Relaxed structures: BaSrZr2O6

The Sr and Ba atoms of BaSrZr2O6 were arranged in different patterns on the sites that they share. All patterns used one cell of 20 atoms with 4 of these sites, and the atoms and the lattice relaxed.

BaSrZr2O6 (I4/mmm), relaxed in PBEsol (VASP):
{"group": "I4/mmm", "cell": {"a": 5.888, "c": 8.326}, "sites": [["Ba", "2b", 0, 0, 0.5], ["O", "4c", 0, 0.5, 0], ["O", "8f", 0.25, 0.25, 0.25], ["Sr", "2a", 0, 0, 0], ["Zr", "4d", 0, 0.5, 0.25]]}
